Relaxed structures: SnGeBr2I2

Sheets with different numbers of (100) layers were taken from layered SnGeBr2I2, stacked as in the bulk. Indices refer to the conventional cell of the ordered crystal (P2/m). Each sheet stands free in vacuum, and its atoms and in-plane lattice relaxed.

SnGeBr2I2 (P2/m), relaxed in rVV10:
{"group": "P2/m", "cell": {"a": 6.636, "b": 4.29, "c": 7.47, "beta": 91.35}, "sites": [["Br", "2m", 0.2381, 0, 0.6583], ["Ge", "1f", 0, 0.5, 0.5], ["I", "2n", 0.2944, 0.5, 0.1907], ["Sn", "1a", 0, 0, 0]]}

A sheet of SnGeBr2I2 (P2/m), 1 layer, relaxed in rVV10:
6
Lattice="7.4554 0 0 0 4.2718 0 0 0 16.9068" pbc="T T F"
I 1.37 2.136 6.485
Br 4.881 0 6.869
Sn 0 0 8.453
Ge 3.728 2.136 8.453
Br 2.575 0 10.038
I 6.086 2.136 10.422

A sheet of SnGeBr2I2 (P2/m), 2 layers, relaxed in rVV10:
12
Lattice="7.4604 0 0 0 4.2788 0 0 0 23.5418" pbc="T T F"
I 1.364 2.139 6.475
Br 4.912 0 6.858
Sn 0.017 0 8.441
Ge 3.753 2.139 8.44
Br 2.613 0 10.023
I 6.079 2.139 10.401
I 1.536 2.139 13.141
Br 5.002 0 13.519
Sn 0.137 0 15.101
Ge 3.862 2.139 15.102
Br 2.703 0 16.684
I 6.251 2.139 17.067

A sheet of SnGeBr2I2 (P2/m), 3 layers, relaxed in rVV10:
18
Lattice="7.4642 0 0 0 4.2826 0 0 0 30.1769" pbc="T T F"
I 1.367 2.141 6.472
Br 4.92 0 6.857
Sn 0.023 0 8.436
Ge 3.761 2.141 8.438
Br 2.62 0 10.021
I 6.085 2.141 10.394
I 1.533 2.141 13.13
Br 5.033 0 13.507
Sn 0.155 0 15.088
Ge 3.887 2.141 15.088
Br 2.74 0 16.67
I 6.241 2.141 17.047
I 1.689 2.141 19.783
Br 5.154 0 20.156
Sn 0.286 0 21.741
Ge 4.012 2.141 21.739
Br 2.854 0 23.32
I 6.406 2.141 23.705
